Relaxed structures: BaRuO4

In BaRuO4, a fraction x of the Ba atoms was replaced by Mg. Every composition used one cell of 12 atoms with 2 of these sites, and the atoms and the lattice relaxed.

BaMgRu2O8 (I-4), spin-polarized, unstable to distortion according to a learned potential, relaxed in PBEsol (GPAW):
{"group": "I-4", "cell": {"a": 5.228, "c": 11.816}, "sites": [["Ba", "2a", 0, 0, 0], ["Mg", "2d", 0, 0.5, 0.75], ["O", "8g", 0.1168, 0.2491, 0.5873], ["O", "8g", 0.1733, 0.7447, 0.1807], ["Ru", "2b", 0, 0, 0.5], ["Ru", "2c", 0, 0.5, 0.25]]}
